Relaxed structures: SnSSe

One point defect at a time was put into SnSSe: S-on-Sn antisite (site 1 of 2); Sn vacancy (site 2 of 2); Se-on-Sn antisite (site 2 of 2). The perfect cell has 24 atoms. Its lattice was held, and the atoms relaxed.

SnSSe (R3m), relaxed in PBEsol (GPAW):
{"group": "R3m", "cell": {"a": 7.489, "c": 18.293}, "sites": [["S", "3a", 0, 0, 0.1287], ["S", "9b", 0.013, 0.5065, 0.1249], ["Se", "3a", 0, 0, 0.6282], ["Se", "9b", 0.0105, 0.5052, 0.6246], ["Sn", "3a", 0, 0, 0.3752], ["Sn", "9b", 0.1677, 0.3355, 0.2064]]}

A neutral S-on-Sn antisite (site 1 of 2) in SnSSe (R3m), 24-atom cell, relaxed in PBEsol (GPAW):
24
Lattice="-3.7445 6.4857 0 3.7445 6.4857 0 3.7445 2.1619 -12.1951" pbc="T T T"
Sn 3.685 6.451 -11.446
S 1.927 5.436 -9.88
S 3.732 8.55 -9.928
S 1.781 11.928 -9.928
S 0.001 8.648 -9.846
Sn 3.754 4.34 -8.411
Sn 1.891 7.567 -8.411
Sn 5.618 7.567 -8.414
Se 1.965 9.782 -6.876
Se 1.851 3.286 -6.835
Se 0.027 6.445 -6.835
Se 3.762 6.496 -6.796
Sn 0.073 8.69 -5.29
S 0.006 4.327 -3.788
S -1.768 7.627 -3.825
S 1.832 7.681 -3.708
S 0.079 10.718 -3.708
Sn 1.821 3.259 -2.372
Sn -0.011 6.433 -2.372
S 1.771 9.67 -2.266
Se -0.106 2.09 -0.835
Se -1.987 5.349 -0.835
Se 1.879 5.409 -0.757
Se 0.118 8.716 -0.784

A neutral Sn vacancy (site 2 of 2) in SnSSe (R3m), 24-atom cell, spin-polarized, relaxed in PBEsol (GPAW):
{"group": "R3m", "cell": {"a": 7.489, "c": 36.585}, "sites": [["S", "3a", 0, 0, 0.4384], ["S", "3a", 0, 0, 0.9336], ["S", "9b", 0.0026, 0.5013, 0.4385], ["S", "9b", 0.0151, 0.5076, 0.9359], ["Se", "3a", 0, 0, 0.1832], ["Se", "3a", 0, 0, 0.6878], ["Se", "9b", 0.0052, 0.5026, 0.6894], ["Se", "9b", 0.014, 0.507, 0.185], ["Sn", "3a", 0, 0, 0.3119], ["Sn", "9b", 0.1672, 0.3344, 0.8943], ["Sn", "9b", 0.1701, 0.3402, 0.4011]]}

A neutral Se-on-Sn antisite (site 2 of 2) in SnSSe (R3m), 24-atom cell, relaxed in PBEsol (GPAW):
{"group": "R3m", "cell": {"a": 7.489, "c": 36.585}, "sites": [["S", "3a", 0, 0, 0.4363], ["S", "3a", 0, 0, 0.9348], ["S", "9b", 0.0128, 0.5064, 0.9369], ["S", "9b", 0.0143, 0.5071, 0.4387], ["Se", "3a", 0, 0, 0.1855], ["Se", "3a", 0, 0, 0.6868], ["Se", "3a", 0, 0, 0.8124], ["Se", "9b", 0.0076, 0.5038, 0.1862], ["Se", "9b", 0.0105, 0.5052, 0.6884], ["Sn", "3a", 0, 0, 0.3124], ["Sn", "9b", 0.1677, 0.3355, 0.896], ["Sn", "9b", 0.1679, 0.3357, 0.3977]]}
